Magnetic moments of Ta2Mo4Fe7 (R-3m)

The starting structure is that of Fe7Mo6 (R-3m), with the Mo on one of its sites replaced by Ta.

Method
VASP relaxed the atoms and the lattice in PBE, with PBE PAW potentials (Fe_pv, Mo_pv, Ta_pv), a 520 eV cutoff, Gaussian smearing of 0.1 eV and 6×6×6 k-points along the computed cell's own vectors. The spins are collinear and spin–orbit coupling is left out, so no moment has an orbital part. An atom's moment is the part within a sphere round it, so the atoms' moments needn't add up to the cell's. In a test, such moments on V to Ni lay typically 0.2 to 0.4 μB from measured ordered moments. In a test, a search of spin orders like the one below ended with antiparallel spins for three in four known antiferromagnets, and with parallel ones for seven in eight ferromagnets.

Computing times, on virtual CPUs of a shared Intel Xeon server
Method | k-points | Work | Runs | Total CPU time
PBE (VASP) | 6×6×6 | 1 cell of 26 atoms, relaxed | 9 | 35 h
A total includes any relaxation, mostly from another method's geometry, and further runs for band edges, spin states, other properties or references, whose cells and meshes can differ.

The PBE formation energy is against the pure elements, each relaxed by the same method, and has no fitted corrections. In a test on known compounds, such values lay typically 0.05 eV per atom from measured enthalpies, and over 0.18 in one case of ten. It doesn't show whether the crystal is stable against other compounds.

Structure
The crystal is trigonal (R-3m). Its 26-atom cell in extended XYZ format, in Å:
26
Lattice="2.3955 -4.1492 0 -4.791 0 0 -2.3955 1.3831 -17.3793" pbc="T T T"
Fe -3.595 -2.076 -10.689
Fe -2.396 0.002 -10.689
Fe -2.396 -0.002 -15.38
Fe -1.199 -2.074 -15.38
Fe 0 0 0
Fe -1.196 -2.076 -10.689
Fe -3.592 -2.074 -15.38
Fe -1.199 -0.692 -1.999
Fe -2.396 -2.764 -1.999
Fe -2.396 -2.768 -6.69
Fe -3.595 -0.691 -6.69
Fe -2.396 -1.383 -8.69
Fe -3.592 -0.692 -1.999
Fe -1.196 -0.691 -6.69
Mo 0 -2.766 -13.037
Mo -4.791 0 -11.821
Mo -4.791 0 -14.248
Mo -2.396 -1.383 -13.032
Mo -2.396 -1.383 -4.347
Mo 0 -2.766 -3.131
Mo 0 -2.766 -5.559
Mo -4.791 0 -4.343
Ta -4.791 0 -16.945
Ta -4.791 0 -9.124
Ta 0 -2.766 -8.255
Ta 0 -2.766 -0.434

Spin moments in μB, in the same order of atoms:
PBE: 1.32 1.32 −1.32 −1.32 −1.48 1.32 −1.32 −1.32 −1.32 1.32 1.32 1.48 −1.32 1.32 0.12 −0.23 0.23 −0.12 −0.12 0.23 −0.23 0.12 0.22 −0.22 −0.22 0.22

Results
Property | Method and value
Net spin moment of the 26-atom cell | PBE gives 0.00 μB
Formation energy | PBE gives −0.108 eV/atom
Volume | PBE gives 13.29 Å³ per atom

In PBE the state given has antiparallel spins that cancel, and no gap or one of under 0.1 eV. Its spins started with sizes of 3 μB on Fe. The cell was doubled to hold this order. The crystal was first relaxed from a start with parallel spins, and two other patterns of signs were then tried at that geometry. The lower lay 7 meV per atom of Fe below the first state, so it was relaxed in its turn and is the one given. The first had parallel spins, with a net moment of 14.28 μB for this cell. So small a difference leaves the true order open. The relaxation kept the symmetry of the atoms and their starting spins. Any distortions of under 0.02 Å were then averaged out.